KHgTe (C2/m)

KHgTe was derived from KHgS (C2/m; itself made from KTlO by substitution) by replacing S by Te.

Method
VASP relaxed the cell in PBEsol, with PBE PAW potentials (K_sv, Te, Hg), a 520 eV cutoff, Gaussian smearing of 0.02 eV. That geometry also served for the hybrid HSE06@PBE (GPAW). A copy was also relaxed with the machine-learned potential MACE-MPA-0 and r2SCAN (VASP).

Computing times, on virtual CPUs of a shared Intel Xeon server
Method | k-points | One run
PBEsol (VASP) | 6×4×6 | not given
r2SCAN (VASP) | 6×4×6 | not given
HSE06@PBE (GPAW) | 4×2×4 | 6 min on 4 CPUs
MACE-MPA-0 | n/a | under 1 s on 1 CPU
One run is the wall time to compute the 6-atom cell from scratch, at fixed geometry with those k-points, plus any analysis of its bands, orbitals and charges, which differs between methods.

Spin-orbit coupling is left out of the properties listed below, though the crystal holds Hg and Te.

Structure
Monoclinic, C2/m (No. 12), with a = 11.830 Å, b = 4.745 Å, c = 7.551 Å, β = 100.3°
Te 4i (0.1779, 0, 0.762)
K 4i (0.1172, 0, 0.288)
Hg 4i (0.3973, 0, 0.062)

Stability
At 0 K, PBEsol finds no imaginary vibration at the zone centre.

Properties
Band gap (eV): PBEsol gives 0.41, HSE06@PBE gives 0.91, r2SCAN gives 0.62
Formation energy (eV/atom): PBEsol gives −0.598, MACE-MPA-0 gives −0.618
Volume per atom (Å³): PBEsol gives 34.76, MACE-MPA-0 gives 36.89, r2SCAN gives 35.98
Bulk modulus (GPa): PBEsol gives 21, MACE-MPA-0 gives 16
Harmonic-mean electron mass (m_e): PBEsol gives 0.171
Harmonic-mean hole mass (m_e): PBEsol gives 0.73
Shear modulus (GPa): PBEsol gives 7, MACE-MPA-0 gives 6
Debye temperature from elasticity (K): PBEsol gives 111, MACE-MPA-0 gives 109
Highest TO phonon at Γ (cm⁻¹): PBEsol gives 133, MACE-MPA-0 gives 126

In PBEsol the gap is indirect; the valence edge is mainly Te p.